Relaxed structures: NaLiIr2O4

Biaxial strain was applied to NaLiIr2O4 in the (010) plane. Positive strain is tensile. Indices refer to the conventional cell of the ordered crystal (P2/m). On the hexagonal axes of the simpler crystal in which Li and Na aren't told apart, (010) is of the type {11-20}. The atoms and the rest of the lattice relaxed, so that the only stress is the imposed one.

NaLiIr2O4 (P2/m), relaxed in PBE (Quantum ESPRESSO):
{"group": "P2/m", "cell": {"a": 5.192, "b": 3.224, "c": 5.587, "beta": 111.08}, "sites": [["Ir", "1e", 0.5, 0.5, 0], ["Ir", "1g", 0.5, 0, 0.5], ["Li", "1a", 0, 0, 0], ["Na", "1f", 0, 0.5, 0.5], ["O", "2m", 0.3035, 0, 0.7707], ["O", "2n", 0.2996, 0.5, 0.2631]]}

NaLiIr2O4 (P2/m), -2.4% biaxial strain in the (010) plane, relaxed in PBE (Quantum ESPRESSO):
{"group": "P2/m", "cell": {"a": 5.067, "b": 3.267, "c": 5.453, "beta": 111.08}, "sites": [["Ir", "1e", 0.5, 0.5, 0], ["Ir", "1g", 0.5, 0, 0.5], ["Li", "1a", 0, 0, 0], ["Na", "1f", 0, 0.5, 0.5], ["O", "2m", 0.2972, 0, 0.7736], ["O", "2n", 0.2958, 0.5, 0.2656]]}

NaLiIr2O4 (P2/m), -1.2% biaxial strain in the (010) plane, relaxed in PBE (Quantum ESPRESSO):
{"group": "P2/m", "cell": {"a": 5.129, "b": 3.246, "c": 5.52, "beta": 111.08}, "sites": [["Ir", "1e", 0.5, 0.5, 0], ["Ir", "1g", 0.5, 0, 0.5], ["Li", "1a", 0, 0, 0], ["Na", "1f", 0, 0.5, 0.5], ["O", "2m", 0.3005, 0, 0.7722], ["O", "2n", 0.2978, 0.5, 0.2644]]}

NaLiIr2O4 (P2/m), +1.2% biaxial strain in the (010) plane, relaxed in PBE (Quantum ESPRESSO):
{"group": "P2/m", "cell": {"a": 5.254, "b": 3.201, "c": 5.654, "beta": 111.08}, "sites": [["Ir", "1e", 0.5, 0.5, 0], ["Ir", "1g", 0.5, 0, 0.5], ["Li", "1a", 0, 0, 0], ["Na", "1f", 0, 0.5, 0.5], ["O", "2m", 0.3063, 0, 0.7691], ["O", "2n", 0.3013, 0.5, 0.2617]]}

NaLiIr2O4 (P2/m), +2.4% biaxial strain in the (010) plane, relaxed in PBE (Quantum ESPRESSO):
{"group": "P2/m", "cell": {"a": 5.316, "b": 3.177, "c": 5.721, "beta": 111.08}, "sites": [["Ir", "1e", 0.5, 0.5, 0], ["Ir", "1g", 0.5, 0, 0.5], ["Li", "1a", 0, 0, 0], ["Na", "1f", 0, 0.5, 0.5], ["O", "2m", 0.3088, 0, 0.7675], ["O", "2n", 0.3028, 0.5, 0.2603]]}

NaLiIr2O4 (P2/m), +2.4% biaxial strain in the (010) plane, other dimensions held, relaxed in PBE (Quantum ESPRESSO):
{"group": "P2/m", "cell": {"a": 5.316, "b": 3.224, "c": 5.721, "beta": 111.08}, "sites": [["Ir", "1e", 0.5, 0.5, 0], ["Ir", "1g", 0.5, 0, 0.5], ["Li", "1a", 0, 0, 0], ["Na", "1f", 0, 0.5, 0.5], ["O", "2m", 0.3111, 0, 0.77], ["O", "2n", 0.3064, 0.5, 0.2634]]}
